Relaxed structures: YScTaNbO8

A uniaxial stress strained YScTaNbO8 along [100]. Positive strain is tensile. Indices refer to the conventional cell of the ordered crystal (P2). The atoms and the rest of the lattice relaxed, so that the only stress is the imposed one.

YScTaNbO8 (P2), relaxed in r2SCAN (VASP):
{"group": "P2", "cell": {"a": 4.986, "b": 5.658, "c": 5.183, "beta": 93.27}, "sites": [["Nb", "1b", 0, 0.8116, 0.5], ["O", "2e", 0.2019, 0.9092, 0.2073], ["O", "2e", 0.2346, 0.0961, 0.7108], ["O", "2e", 0.2584, 0.6019, 0.6413], ["O", "2e", 0.2588, 0.3886, 0.1622], ["Sc", "1d", 0.5, 0.3028, 0.5], ["Ta", "1a", 0, 0.1854, 0], ["Y", "1c", 0.5, 0.7087, 0]]}

YScTaNbO8 (P2), +1% uniaxial strain along [100], relaxed in r2SCAN (VASP):
{"group": "P2", "cell": {"a": 5.035, "b": 5.619, "c": 5.166, "beta": 93.5}, "sites": [["Nb", "1b", 0, 0.8088, 0.5], ["O", "2e", 0.2014, 0.9105, 0.2097], ["O", "2e", 0.2352, 0.094, 0.7137], ["O", "2e", 0.2582, 0.5996, 0.6426], ["O", "2e", 0.2585, 0.3908, 0.1628], ["Sc", "1d", 0.5, 0.3003, 0.5], ["Ta", "1a", 0, 0.1875, 0], ["Y", "1c", 0.5, 0.7138, 0]]}

YScTaNbO8 (P2), +1% uniaxial strain along [100], relaxed in PBEsol (VASP):
{"group": "P2", "cell": {"a": 5.024, "b": 5.561, "c": 5.14, "beta": 93.91}, "sites": [["Nb", "1b", 0, 0.8074, 0.5], ["O", "2e", 0.2038, 0.9132, 0.2134], ["O", "2e", 0.2372, 0.0907, 0.7174], ["O", "2e", 0.2584, 0.5954, 0.6442], ["O", "2e", 0.2598, 0.3949, 0.1641], ["Sc", "1d", 0.5, 0.2971, 0.5], ["Ta", "1a", 0, 0.1891, 0], ["Y", "1c", 0.5, 0.7177, 0]]}

YScTaNbO8 (P2), +2% uniaxial strain along [100], relaxed in r2SCAN (VASP):
{"group": "P2", "cell": {"a": 5.085, "b": 5.582, "c": 5.15, "beta": 93.72}, "sites": [["Nb", "1b", 0, 0.8062, 0.5], ["O", "2e", 0.2008, 0.9117, 0.2119], ["O", "2e", 0.2356, 0.0921, 0.7165], ["O", "2e", 0.2581, 0.5975, 0.6438], ["O", "2e", 0.2582, 0.3928, 0.1634], ["Sc", "1d", 0.5, 0.2979, 0.5], ["Ta", "1a", 0, 0.1893, 0], ["Y", "1c", 0.5, 0.7184, 0]]}

YScTaNbO8 (P2), +2% uniaxial strain along [100], relaxed in PBEsol (VASP):
{"group": "P2", "cell": {"a": 5.074, "b": 5.52, "c": 5.124, "beta": 94.19}, "sites": [["Nb", "1b", 0, 0.8046, 0.5], ["O", "2e", 0.2038, 0.9149, 0.2165], ["O", "2e", 0.2378, 0.0884, 0.7209], ["O", "2e", 0.258, 0.5929, 0.6456], ["O", "2e", 0.2594, 0.3974, 0.1648], ["Sc", "1d", 0.5, 0.2943, 0.5], ["Ta", "1a", 0, 0.1912, 0], ["Y", "1c", 0.5, 0.7228, 0]]}

YScTaNbO8 (P2), +3% uniaxial strain along [100], relaxed in r2SCAN (VASP):
{"group": "P2", "cell": {"a": 5.133, "b": 5.552, "c": 5.135, "beta": 93.89}, "sites": [["Nb", "1c", 0.5, 0.196, 0], ["O", "2e", 0.1638, 0.6058, 0.2579], ["O", "2e", 0.2133, 0.0876, 0.2001], ["O", "2e", 0.2817, 0.9092, 0.7644], ["O", "2e", 0.3552, 0.4039, 0.7421], ["Sc", "1d", 0.5, 0.7037, 0.5], ["Ta", "1a", 0, 0.8092, 0], ["Y", "1b", 0, 0.2779, 0.5]]}

YScTaNbO8 (P2), +3% uniaxial strain along [100], relaxed in PBEsol (VASP):
{"group": "P2", "cell": {"a": 5.109, "b": 5.485, "c": 5.124, "beta": 94.45}, "sites": [["Nb", "1c", 0.5, 0.1978, 0], ["O", "2e", 0.1654, 0.6005, 0.2591], ["O", "2e", 0.2191, 0.0836, 0.2037], ["O", "2e", 0.2761, 0.9136, 0.762], ["O", "2e", 0.3532, 0.4092, 0.7423], ["Sc", "1d", 0.5, 0.708, 0.5], ["Ta", "1a", 0, 0.8072, 0], ["Y", "1b", 0, 0.273, 0.5]]}

YScTaNbO8 (P2), +3% uniaxial strain along [100], other dimensions held, relaxed in r2SCAN (VASP):
{"group": "P2", "cell": {"a": 5.135, "b": 5.657, "c": 5.184, "beta": 93.39}, "sites": [["Nb", "1b", 0, 0.8113, 0.5], ["O", "2e", 0.1963, 0.9056, 0.2037], ["O", "2e", 0.2287, 0.0992, 0.7077], ["O", "2e", 0.2591, 0.6056, 0.6397], ["O", "2e", 0.2598, 0.3849, 0.1605], ["Sc", "1d", 0.5, 0.3032, 0.5], ["Ta", "1a", 0, 0.1851, 0], ["Y", "1c", 0.5, 0.7099, 0]]}

YScTaNbO8 (P2), +3% uniaxial strain along [100], other dimensions held, relaxed in PBEsol (VASP):
{"group": "P2", "cell": {"a": 5.124, "b": 5.608, "c": 5.157, "beta": 93.7}, "sites": [["Nb", "1b", 0, 0.8111, 0.5], ["O", "2e", 0.1976, 0.9067, 0.205], ["O", "2e", 0.2292, 0.0975, 0.7087], ["O", "2e", 0.2596, 0.6029, 0.6404], ["O", "2e", 0.2615, 0.3875, 0.1612], ["Sc", "1d", 0.5, 0.3019, 0.5], ["Ta", "1a", 0, 0.186, 0], ["Y", "1c", 0.5, 0.7119, 0]]}
